Relaxed structures: MgIn12Sn3

One point defect at a time was put into MgIn12Sn3: In vacancy (site 1 of 5); In vacancy (site 2 of 5); Mg-on-In antisite (site 4 of 5). The perfect cell has 32 atoms. Its lattice was held, and the atoms relaxed.

MgIn12Sn3 (P4/mmm), relaxed in r2SCAN:
{"group": "P4/mmm", "cell": {"a": 4.498, "c": 20.571}, "sites": [["In", "1c", 0.5, 0.5, 0], ["In", "1d", 0.5, 0.5, 0.5], ["In", "2h", 0.5, 0.5, 0.2432], ["In", "4i", 0, 0.5, 0.1175], ["In", "4i", 0, 0.5, 0.3726], ["Mg", "1a", 0, 0, 0], ["Sn", "1b", 0, 0, 0.5], ["Sn", "2g", 0, 0, 0.2457]]}

A neutral In vacancy (site 1 of 5) in MgIn12Sn3 (P4/mmm), 32-atom cell, relaxed in r2SCAN (doubtful: the cell, or its vacuum, may be too small for this result):
{"group": "I4/mmm", "cell": {"a": 6.361, "c": 41.142}, "sites": [["In", "2b", 0, 0, 0.5], ["In", "4e", 0, 0, 0.1222], ["In", "4e", 0, 0, 0.2475], ["In", "4e", 0, 0, 0.3854], ["In", "16m", 0.243, 0.243, 0.0563], ["In", "16m", 0.2472, 0.2472, 0.3147], ["Mg", "4c", 0, 0.5, 0], ["Sn", "4d", 0, 0.5, 0.25], ["Sn", "8g", 0, 0.5, 0.1192]]}

A neutral In vacancy (site 1 of 5) in MgIn12Sn3 (P4/mmm), 32-atom cell, relaxed in PBEsol (doubtful: the cell, or its vacuum, may be too small for this result):
{"group": "I4/mmm", "cell": {"a": 6.407, "c": 39.543}, "sites": [["In", "2b", 0, 0, 0.5], ["In", "4e", 0, 0, 0.1224], ["In", "4e", 0, 0, 0.2485], ["In", "4e", 0, 0, 0.3826], ["In", "16m", 0.2425, 0.2425, 0.0569], ["In", "16m", 0.2476, 0.2476, 0.3146], ["Mg", "4c", 0, 0.5, 0], ["Sn", "4d", 0, 0.5, 0.25], ["Sn", "8g", 0, 0.5, 0.1201]]}

A neutral In vacancy (site 2 of 5) in MgIn12Sn3 (P4/mmm), 32-atom cell, relaxed in r2SCAN (doubtful: the cell, or its vacuum, may be too small for this result):
{"group": "I4/mmm", "cell": {"a": 6.361, "c": 41.142}, "sites": [["In", "2a", 0, 0, 0], ["In", "4e", 0, 0, 0.124], ["In", "4e", 0, 0, 0.2506], ["In", "4e", 0, 0, 0.3736], ["In", "16m", 0.2457, 0.2457, 0.4401], ["In", "16m", 0.2485, 0.2485, 0.1899], ["Mg", "4d", 0, 0.5, 0.25], ["Sn", "4c", 0, 0.5, 0], ["Sn", "8g", 0, 0.5, 0.1235]]}

A neutral In vacancy (site 2 of 5) in MgIn12Sn3 (P4/mmm), 32-atom cell, relaxed in PBEsol (doubtful: the cell, or its vacuum, may be too small for this result):
{"group": "I4/mmm", "cell": {"a": 6.407, "c": 39.543}, "sites": [["In", "2a", 0, 0, 0], ["In", "4e", 0, 0, 0.1229], ["In", "4e", 0, 0, 0.251], ["In", "4e", 0, 0, 0.3747], ["In", "16m", 0.2448, 0.2448, 0.4401], ["In", "16m", 0.2482, 0.2482, 0.1889], ["Mg", "4d", 0, 0.5, 0.25], ["Sn", "4c", 0, 0.5, 0], ["Sn", "8g", 0, 0.5, 0.124]]}

A neutral Mg-on-In antisite (site 4 of 5) in MgIn12Sn3 (P4/mmm), 32-atom cell, relaxed in r2SCAN:
32
Lattice="-4.4976 4.4976 0 -4.4976 -4.4976 0 4.4976 0 20.5709" pbc="T T T"
Mg -4.498 0.03 0.03
Mg -4.498 4.467 0.03
In -6.653 -2.249 0.138
In -2.342 -2.249 0.138
In -6.746 0 2.404
In -2.249 0 2.404
In -4.498 2.249 2.418
Mg -4.498 -2.249 2.538
Sn -4.498 -0.017 4.817
Sn 0 0.017 4.817
In -2.228 -2.249 5.067
In -2.27 2.249 5.067
In -4.498 -2.249 7.633
In -6.746 0 7.571
In -2.249 0 7.571
In -4.498 2.249 7.654
Sn -4.498 -0.026 10.085
Sn 0 0.026 10.085
In -2.223 -2.249 10.414
In -2.275 2.249 10.414
In 0 -2.249 12.906
In -2.249 0 12.887
In 2.249 0 12.887
In 0 2.249 12.891
Sn -4.498 0.04 15.313
Sn 0 -0.04 15.313
In -2.309 -2.249 15.774
In -2.188 2.249 15.774
In 0 -2.249 18.179
In -2.249 0 18.226
In 2.249 0 18.226
In 0 2.249 18.321

A neutral Mg-on-In antisite (site 4 of 5) in MgIn12Sn3 (P4/mmm), 32-atom cell, relaxed in PBEsol:
32
Lattice="-4.5303 4.5303 0 -4.5303 -4.5303 0 4.5303 0 19.7715" pbc="T T T"
Mg -4.53 0.041 0.022
Mg -4.53 4.489 0.022
In -6.705 -2.265 0.076
In -2.355 -2.265 0.076
In -6.795 0 2.335
In -2.265 0 2.335
In -4.53 2.265 2.338
Mg -4.53 -2.265 2.445
In -2.228 -2.265 4.812
Sn -4.53 -0.038 4.787
Sn 0 0.038 4.787
In -2.303 2.265 4.812
In -6.795 0 7.327
In -2.265 0 7.327
In -4.53 -2.265 7.356
In -4.53 2.265 7.352
Sn -4.53 0.008 9.85
Sn 0 -0.008 9.85
In -2.27 -2.265 9.886
In -2.26 2.265 9.886
In 0 -2.265 12.404
In -2.265 0 12.395
In 2.265 0 12.395
In 0 2.265 12.39
In -2.273 -2.265 14.944
Sn -4.53 -0.006 14.922
Sn 0 0.006 14.922
In -2.257 2.265 14.944
In 0 -2.265 17.42
In -2.265 0 17.451
In 2.265 0 17.451
In 0 2.265 17.485
